Relaxed structures: Cs2TeCl4Br2

One point defect at a time was put into Cs2TeCl4Br2: Cl vacancy; Cs vacancy. The perfect cell has 36 atoms. Its lattice was held, and the atoms relaxed.

A neutral Cl vacancy in Cs2TeCl4Br2 (I4/mmm), 36-atom cell, spin-polarized, relaxed in r2SCAN:
{"group": "Imm2", "cell": {"a": 10.833, "b": 21.185, "c": 10.833}, "sites": [["Br", "4d", 0, 0.1202, 0.5158], ["Br", "4d", 0, 0.1279, 0.9839], ["Br", "4d", 0, 0.3717, 0.9987], ["Br", "4d", 0, 0.3772, 0.5017], ["Cl", "2a", 0, 0, 0.2426], ["Cl", "2b", 0, 0.5, 0.2375], ["Cl", "2b", 0, 0.5, 0.7648], ["Cl", "4c", 0.236, 0, 0.9807], ["Cl", "4c", 0.2363, 0.5, 0.0054], ["Cl", "4d", 0, 0.2453, 0.2675], ["Cl", "4d", 0, 0.2532, 0.7398], ["Cl", "8e", 0.2362, 0.2496, 0.5046], ["Cs", "8e", 0.2395, 0.3691, 0.2511], ["Cs", "8e", 0.2406, 0.1193, 0.248], ["Te", "2a", 0, 0, 0.9761], ["Te", "2b", 0, 0.5, 0.0022], ["Te", "4d", 0, 0.249, 0.5068]]}

A neutral Cl vacancy in Cs2TeCl4Br2 (I4/mmm), 36-atom cell, spin-polarized, relaxed in PBEsol:
{"group": "Imm2", "cell": {"a": 10.676, "b": 20.886, "c": 10.676}, "sites": [["Br", "4d", 0, 0.1191, 0.5151], ["Br", "4d", 0, 0.129, 0.9837], ["Br", "4d", 0, 0.3706, 0.9987], ["Br", "4d", 0, 0.3782, 0.5012], ["Cl", "2a", 0, 0, 0.2453], ["Cl", "2b", 0, 0.5, 0.24], ["Cl", "2b", 0, 0.5, 0.7626], ["Cl", "4c", 0.2384, 0, 0.9803], ["Cl", "4c", 0.2387, 0.5, 0.0053], ["Cl", "4d", 0, 0.2451, 0.2654], ["Cl", "4d", 0, 0.253, 0.7425], ["Cl", "8e", 0.2386, 0.2495, 0.5044], ["Cs", "8e", 0.2395, 0.3689, 0.2509], ["Cs", "8e", 0.2407, 0.1192, 0.2479], ["Te", "2a", 0, 0, 0.9778], ["Te", "2b", 0, 0.5, 0.0023], ["Te", "4d", 0, 0.2488, 0.5067]]}

A neutral Cs vacancy in Cs2TeCl4Br2 (I4/mmm), 36-atom cell, spin-polarized, relaxed in r2SCAN:
{"group": "I-42m", "cell": {"a": 10.833, "c": 21.185}, "sites": [["Br", "8i", 0.2482, 0.2482, 0.2538], ["Br", "8i", 0.2495, 0.2495, 0.9989], ["Cl", "16j", 0.013, 0.2483, 0.1251], ["Cl", "16j", 0.0181, 0.2547, 0.6275], ["Cs", "2a", 0, 0, 0], ["Cs", "4c", 0, 0.5, 0], ["Cs", "4d", 0, 0.5, 0.25], ["Cs", "4e", 0, 0, 0.2527], ["Te", "8i", 0.2498, 0.2498, 0.1249]]}

A neutral Cs vacancy in Cs2TeCl4Br2 (I4/mmm), 36-atom cell, spin-polarized, relaxed in PBEsol:
{"group": "I-42m", "cell": {"a": 10.676, "c": 20.886}, "sites": [["Br", "8i", 0.2476, 0.2476, 0.2549], ["Br", "8i", 0.2481, 0.2481, 0.9978], ["Cl", "16j", 0.0104, 0.2475, 0.1254], ["Cl", "16j", 0.0159, 0.2559, 0.6279], ["Cs", "2a", 0, 0, 0], ["Cs", "4c", 0, 0.5, 0], ["Cs", "4d", 0, 0.5, 0.25], ["Cs", "4e", 0, 0, 0.2537], ["Te", "8i", 0.2491, 0.2491, 0.1252]]}
